Relaxed structures: Na2Cu2TeO6

In Na2Cu2TeO6, one O atom in 24 (4-fold site) was replaced by N or P. All runs used one cell of 44 atoms, in which the atoms and the lattice relaxed.

N substituting for O (4-fold site) in Na2Cu2TeO6 (C2/m), 1 in 24, spin-polarized, relaxed in r2SCAN:
44
Lattice="-0.0058 8.6437 0.0347 5.3931 -4.3475 -5.4197 -6.1777 -4.3395 -5.4512" pbc="T T T"
O 0.325 -5.69 -9.42
O 0.317 -2.91 -9.306
O -0.241 -0.067 -8.998
Cu -2.017 -5.797 -8.19
Te 0.859 -4.383 -8.191
Cu -2.054 -2.942 -8.162
Cu 0.898 -1.47 -8.152
Te -2.048 -0.059 -8.129
Cu 0.531 1.33 -7.837
O -1.007 -4.392 -7.343
O 1.968 -0.057 -7.25
O -3.837 -0.025 -7.261
N -1.31 1.497 -7.089
O 1.377 -2.979 -6.972
O -4.35 -2.947 -7.001
O -1.507 -1.482 -6.964
O -4.366 2.866 -6.969
O 1.328 2.87 -6.922
Na -6.131 -2.729 -5.427
Na -0.384 -2.734 -5.43
Na -3.288 -1.665 -5.41
Na 2.484 -1.621 -5.45
Na -3.259 1.59 -5.418
Na 2.49 1.583 -5.428
Na -6.174 2.701 -5.426
Na -0.382 2.814 -5.339
O -2.157 -2.914 -3.896
O 0.697 -1.43 -3.885
O 0.711 1.402 -3.877
O -2.195 2.894 -3.859
O 3.559 2.908 -3.871
O 3.572 -2.852 -3.842
O -2.704 -0.007 -3.563
O 3.071 -0.038 -3.581
O 0.17 4.309 -3.532
Cu -1.634 -1.441 -2.72
Te 1.251 -0.02 -2.713
Cu -1.637 1.412 -2.693
Cu 1.231 2.883 -2.671
Te -1.656 4.316 -2.682
Cu 1.23 5.73 -2.667
O -0.54 -0.017 -1.843
O -1.066 2.883 -1.535
O -1.085 5.731 -1.513

N substituting for O (4-fold site) in Na2Cu2TeO6 (C2/m), 1 in 24, spin-polarized, relaxed in PBE:
44
Lattice="-0.0039 8.7444 0.042 5.5643 -4.401 -5.5379 -6.3407 -4.3958 -5.5348" pbc="T T T"
O 0.405 -5.758 -9.612
O 0.403 -2.942 -9.492
O -0.227 -0.077 -9.127
Cu -2.046 -5.872 -8.348
Te 0.909 -4.443 -8.348
Cu -2.096 -2.986 -8.308
Cu 0.952 -1.497 -8.308
Te -2.085 -0.072 -8.279
Cu 0.524 1.336 -7.95
O -1.02 -4.444 -7.514
O 2.045 -0.057 -7.431
O -3.913 -0.027 -7.405
N -1.32 1.512 -7.231
O -4.495 -2.984 -7.102
O 1.393 -3.014 -7.098
O -1.574 -1.52 -7.084
O -4.502 2.883 -7.072
O 1.326 2.897 -7.028
Na 2.569 -1.656 -5.564
Na -6.293 -2.742 -5.503
Na -0.375 -2.736 -5.531
Na -3.367 -1.72 -5.496
Na -3.33 1.618 -5.504
Na 2.57 1.622 -5.539
Na -6.335 2.696 -5.508
Na -0.377 2.842 -5.419
O -2.155 -2.944 -3.975
O 0.771 -1.453 -3.967
O 0.785 1.425 -3.953
O 3.709 2.928 -3.963
O 3.714 -2.883 -3.941
O -2.202 2.918 -3.93
O -2.769 -0.013 -3.579
O 3.166 -0.038 -3.628
O 0.19 4.355 -3.552
Cu -1.665 -1.464 -2.767
Te 1.297 -0.021 -2.764
Cu -1.676 1.427 -2.73
Cu 1.277 2.914 -2.716
Te -1.698 4.363 -2.719
Cu 1.282 5.797 -2.719
O -0.544 -0.023 -1.904
O -1.136 2.905 -1.543
O -1.156 5.801 -1.519

P substituting for O (4-fold site) in Na2Cu2TeO6 (C2/m), 1 in 24, spin-polarized, relaxed in r2SCAN:
44
Lattice="0.0222 8.7102 0.2146 5.4513 -4.4764 -5.5805 -6.2746 -4.5061 -5.6129" pbc="T T T"
O 0.374 -5.879 -9.677
O 0.293 -3.071 -9.465
O -0.245 -0.266 -9.134
Cu -2.016 -6.019 -8.452
Te 0.873 -4.568 -8.412
Cu -2.164 -3.236 -8.362
Cu 0.865 -1.652 -8.252
Te -2.114 -0.354 -8.306
Cu 0.639 1.188 -8.025
O -1.018 -4.655 -7.592
O -3.924 -0.293 -7.447
O 2.023 -0.288 -7.357
O -4.45 -3.203 -7.176
O -1.6 -1.843 -7.184
O 1.312 -3.193 -7.112
O -4.469 2.683 -7.017
O 1.413 2.734 -7.007
P -1.19 1.234 -6.76
Na -3.364 -1.798 -5.571
Na 2.521 -1.823 -5.566
Na -6.182 -2.869 -5.532
Na -0.414 -2.716 -5.505
Na 2.491 1.409 -5.483
Na 5.403 2.585 -5.457
Na -3.417 1.74 -5.284
Na -0.113 3.083 -5.238
O -2.214 -2.97 -3.972
O 0.711 -1.489 -3.966
O 3.676 -2.938 -3.926
O 0.696 1.381 -3.887
O 3.608 2.845 -3.942
O -2.128 2.914 -3.853
O 3.043 -0.089 -3.656
O -2.745 -0.011 -3.595
O 0.181 4.344 -3.428
Cu -1.691 -1.5 -2.78
Te 1.246 -0.084 -2.772
Cu -1.605 1.387 -2.744
Cu 1.215 2.827 -2.635
Te -1.666 4.296 -2.603
Cu 1.265 5.72 -2.566
O -0.563 -0.09 -1.923
O -1.051 2.827 -1.507
O -1.13 5.708 -1.408

P substituting for O (4-fold site) in Na2Cu2TeO6 (C2/m), 1 in 24, spin-polarized, relaxed in PBE:
44
Lattice="0.0228 8.8041 0.2459 5.6252 -4.5418 -5.7022 -6.4532 -4.5724 -5.7139" pbc="T T T"
O 0.456 -5.979 -9.865
O 0.375 -3.125 -9.657
O -0.233 -0.284 -9.246
Cu -2.064 -6.104 -8.644
Te 0.917 -4.65 -8.573
Cu -2.223 -3.298 -8.51
Te -2.166 -0.386 -8.455
Cu 0.91 -1.7 -8.412
Cu 0.632 1.164 -8.117
O -1.05 -4.729 -7.78
O -4.019 -0.323 -7.603
O 2.095 -0.305 -7.539
O -4.616 -3.265 -7.287
O -1.683 -1.897 -7.302
O 1.315 -3.254 -7.239
O -4.621 2.671 -7.118
O 1.386 2.728 -7.085
P -1.234 1.249 -6.907
Na -3.461 -1.874 -5.67
Na 2.598 -1.883 -5.692
Na -6.357 -2.891 -5.614
Na -0.411 -2.699 -5.61
Na 2.578 1.431 -5.573
Na -3.48 1.786 -5.361
Na -0.131 3.105 -5.297
O -2.208 -3.003 -4.066
O 0.789 -1.52 -4.053
O 3.824 -2.971 -4.038
O 0.762 1.393 -3.959
O 3.773 2.86 -4.022
O -2.138 2.926 -3.913
O 3.133 -0.087 -3.703
O -2.818 -0.025 -3.599
O 0.197 4.373 -3.437
Cu -1.723 -1.533 -2.838
Te 1.29 -0.095 -2.822
Cu -1.648 1.391 -2.766
Cu 1.266 2.845 -2.679
Te -1.712 4.331 -2.631
Cu 1.318 5.771 -2.604
O -0.571 -0.112 -1.987
O -1.132 2.837 -1.502
O -1.208 5.761 -1.402
Na -0.046 7.09 0.135
